PbBiGaTe4 (I-4m2)

PbBiGaTe4 was built from SnBiSbTe4 (I-4m2; itself made from GeSb2Te4 by substitution) by replacing Sn by Pb, then replacing Sb by Ga.

VASP relaxed the cell in r2SCAN, with PBE PAW potentials (Ga_d, Te, Pb_d, Bi_d), a 450 eV cutoff, Gaussian smearing of 0.1 eV. A copy was also relaxed with PBEsol (VASP) and the machine-learned potential MACE-MPA-0.

Computing times, on virtual CPUs of a shared server
Method | k-points | One run
r2SCAN (VASP) | 8×8×8 | 3.6 min on 6 CPUs
PBEsol (VASP) | 8×8×8 | 3.2 min on 2 CPUs
MACE-MPA-0 | n/a | under 1 s on 1 CPU
One run is the wall time to compute the 7-atom cell from scratch, at fixed geometry with those k-points, plus any analysis of its bands, orbitals and charges, which differs between methods.

A machine-learned potential finds that this structure, once disturbed, distorts and gains at least 140 meV per atom. The density of states is a broadened average over interpolated bands, and can be 20% or more from the value at the Fermi level itself. The orbitals' densities at the program's own Fermi level add up to more than the r2SCAN density of states. Two such values in three are over 10% too low, and some by half.

The crystal is tetragonal (I-4m2). Its primitive cell in fractional coordinates:
a, b, c = 7.584, 7.584, 7.584 Å; α, β, γ = 131.15°, 131.15°, 71.57°
Pb 0 0 0
Ga 0.25 0.75 0.5
Te 0.4708 0.9708 0.5
Te 0.2524 0.2524 0
Te 0.0292 0.5292 0.5
Te 0.7476 0.7476 0
Bi 0.5 0.5 0

Property | r2SCAN | PBEsol | MACE-MPA-0
Formation energy (eV/atom) | −0.132 | −0.062 | −0.138
Volume per atom (Å³) | 34.57 | 33.34 | 34.99
Density of states at E_F (states/eV per atom) | 0.28 | 0.38 | n/a

It has no band gap in r2SCAN, and the states at the Fermi level are mainly Te p. The tight-binding model GFN1-xTB has no result, as it failed a test of convergence.

At 0 K, MACE-MPA-0 finds it unstable, with imaginary vibration at the zone centre (down to 118i cm⁻¹).